Relaxed structures: PbTiO3

One point defect at a time was put into strained PbTiO3: O vacancy (next to 2 Ti); Pb vacancy. The perfect cell has 40 atoms. Its lattice was held, and the atoms relaxed.

PbTiO3 (P4mm), under +2% of biaxial strain in the (001) plane, relaxed in PBEsol:
{"group": "P4mm", "cell": {"a": 3.952, "c": 4.032}, "sites": [["O", "1b", 0.5, 0.5, 0.0096], ["O", "2c", 0, 0.5, 0.5009], ["Pb", "1a", 0, 0, 0.1104], ["Ti", "1b", 0.5, 0.5, 0.5684]]}

A neutral O vacancy (next to 2 Ti) in PbTiO3 (P4mm), under +2% of biaxial strain in the (001) plane, 40-atom cell, relaxed in PBEsol:
{"group": "Fmm2", "cell": {"a": 15.809, "b": 15.809, "c": 8.064}, "sites": [["O", "4a", 0, 0, 0.8758], ["O", "8b", 0.25, 0.25, 0.3751], ["O", "8c", 0, 0.2466, 0.3779], ["O", "8d", 0.1202, 0, 0.6269], ["O", "8d", 0.1257, 0, 0.1313], ["O", "8d", 0.2466, 0, 0.8731], ["O", "16e", 0.1244, 0.1253, 0.8746], ["O", "16e", 0.1261, 0.1237, 0.3786], ["O", "16e", 0.1274, 0.25, 0.6304], ["Pb", "8c", 0, 0.1154, 0.1906], ["Pb", "8c", 0, 0.1228, 0.6733], ["Pb", "16e", 0.2485, 0.1306, 0.6768], ["Ti", "8d", 0.1231, 0, 0.9094], ["Ti", "8d", 0.136, 0, 0.4074], ["Ti", "16e", 0.123, 0.2493, 0.9093]]}

A neutral Pb vacancy in PbTiO3 (P4mm), under +2% of biaxial strain in the (001) plane, 40-atom cell, relaxed in PBEsol:
{"group": "I4mm", "cell": {"a": 11.178, "c": 8.064}, "sites": [["O", "8c", 0.1253, 0.1253, 0.7479], ["O", "8c", 0.1305, 0.1305, 0.2546], ["O", "8d", 0, 0.2477, 0.4995], ["O", "8d", 0, 0.2572, 0.0073], ["O", "16e", 0.1235, 0.374, 0.7468], ["Pb", "2a", 0, 0, 0.5747], ["Pb", "4b", 0, 0.5, 0.0631], ["Pb", "8c", 0.2467, 0.2467, 0.5579], ["Ti", "8d", 0, 0.2397, 0.2768], ["Ti", "8d", 0, 0.2519, 0.789]]}
